Relaxed structures: Ta2Nb2CN3

One point defect at a time was put into Ta2Nb2CN3: N-on-C antisite; N vacancy (site 1 of 3). The perfect cell has 32 atoms. Its lattice was held, and the atoms relaxed.

Ta2Nb2CN3 (P3m1), relaxed in PBE (Quantum ESPRESSO):
{"group": "P3m1", "cell": {"a": 3.004, "c": 11.086}, "sites": [["C", "1a", 0, 0, 0.7496], ["N", "1a", 0, 0, 0.0024], ["N", "1a", 0, 0, 0.2492], ["N", "1a", 0, 0, 0.499], ["Nb", "1c", "2/3", "1/3", 0.3758], ["Nb", "1c", "2/3", "1/3", 0.8712], ["Ta", "1b", "1/3", "2/3", 0.1238], ["Ta", "1b", "1/3", "2/3", 0.6291]]}

A neutral N-on-C antisite in Ta2Nb2CN3 (P3m1), 32-atom cell, relaxed in PBE (Quantum ESPRESSO):
{"group": "P3m1", "cell": {"a": 6.009, "c": 11.086}, "sites": [["C", "3d", 0, 0.5, 0.7497], ["N", "1a", 0, 0, 0.0016], ["N", "1a", 0, 0, 0.2492], ["N", "1a", 0, 0, 0.5001], ["N", "1a", 0, 0, 0.7486], ["N", "3d", 0, 0.5, 0.2491], ["N", "3d", 0.0017, 0.5009, 0.4992], ["N", "3d", 0.5008, 0.0016, 0.0022], ["Nb", "1b", "1/3", "2/3", 0.375], ["Nb", "1b", "1/3", "2/3", 0.8715], ["Nb", "3d", 0.333, 0.1665, 0.3759], ["Nb", "3d", 0.3344, 0.1672, 0.8724], ["Ta", "1c", "2/3", "1/3", 0.1246], ["Ta", "1c", "2/3", "1/3", 0.6289], ["Ta", "3d", 0.1665, 0.333, 0.1239], ["Ta", "3d", 0.1673, 0.3346, 0.6277]]}

A neutral N vacancy (site 1 of 3) in Ta2Nb2CN3 (P3m1), 32-atom cell, relaxed in PBE (Quantum ESPRESSO):
{"group": "P3m1", "cell": {"a": 6.009, "c": 11.086}, "sites": [["C", "1a", 0, 0, 0.7494], ["C", "3d", 0.0002, 0.5001, 0.7495], ["N", "1a", 0, 0, 0.0057], ["N", "1a", 0, 0, 0.4948], ["N", "3d", 0.0011, 0.5005, 0.2495], ["N", "3d", 0.0026, 0.5013, 0.4993], ["N", "3d", 0.5013, 0.0025, 0.0028], ["Nb", "1b", "1/3", "2/3", 0.3752], ["Nb", "1b", "1/3", "2/3", 0.8715], ["Nb", "3d", 0.3327, 0.1664, 0.8717], ["Nb", "3d", 0.3368, 0.1684, 0.3732], ["Ta", "1c", "2/3", "1/3", 0.1256], ["Ta", "1c", "2/3", "1/3", 0.6279], ["Ta", "3d", 0.1662, 0.3325, 0.6281], ["Ta", "3d", 0.1679, 0.3358, 0.1262]]}
